Monoclinic Pb3CdS4 from first principles

Pb3CdS4 was derived from Pb3CdTe4 (C2/m; itself made from PbTe by substitution) by replacing Te by S.

Method
Structure relaxed by HSE06 in our DFT code. Also run on that structure: mBJ (VASP). Relaxed separately: r2SCAN (our DFT code) and the machine-learned potential PET-OMAD-S.

Computing times, on virtual CPUs of a shared AMD EPYC server
Method | k-points | One run
HSE06 (our DFT code) | 4×4×2 | 55 s on 1 CPU
r2SCAN (our DFT code) | 6×6×3 | 49 s on 1 CPU
mBJ (VASP) | 6×6×3 | not given
DD-RSH-CAM (VASP) | 3×3×2 | not given
PET-OMAD-S | n/a | under 1 s on 1 CPU
One run is the wall time to compute the 8-atom cell from scratch, at fixed geometry with those k-points, plus any analysis of its bands, orbitals and charges, which differs between methods. One run of DD-RSH-CAM (VASP) leaves out the run for its permittivity. Semilocal runs correct the energies, forces and stresses of HSE06 (our DFT code) for a coarse k-mesh, and a single run's time leaves them out.

Spin-orbit coupling is left out of the properties listed below, though the crystal holds Pb. The formation energy's elemental references include the S8 molecule. The HSE06 k-mesh is coarse, which can put its gap about 0.05 eV off.

Structure
The crystal is monoclinic (C2/m). Its primitive cell in fractional coordinates:
a, b, c = 7.144, 7.144, 7.2 Å; α, β, γ = 99.93°, 99.93°, 33.63°
Cd 0 0 0
S 0.6154 0.6154 0.8897
S 0.1199 0.1199 0.3516
S 0.3846 0.3846 0.1103
S 0.8801 0.8801 0.6484
Pb 0.7468 0.7468 0.2415
Pb 0.2532 0.2532 0.7585
Pb 0.5 0.5 0.5

Cd has 6 S at 2.76 to 2.80 Å; Pb has 6 S at 2.83 to 3.16 Å.

Properties
Band gap (eV): HSE06 gives 1.41, r2SCAN gives 1.18, mBJ gives 1.66
Formation energy (eV/atom): HSE06 gives −0.577, r2SCAN gives −0.691, PET-OMAD-S gives −0.540
Volume per atom (Å³): HSE06 gives 25.02, r2SCAN gives 25.05, PET-OMAD-S gives 24.13
Bulk modulus (GPa): PET-OMAD-S gives 57
Harmonic-mean hole mass (m_e): r2SCAN gives 0.29, mBJ gives 0.36
Shear modulus (GPa): PET-OMAD-S gives 24

In HSE06 the gap is indirect. Local-orbital LDA in the program CP2K disagrees on the band gap, giving 0.62 eV. PBEsol in our DFT code disagrees on the band gap, giving 0.69 eV.

Stability
At 0 K, HSE06 finds no imaginary vibration at the zone centre.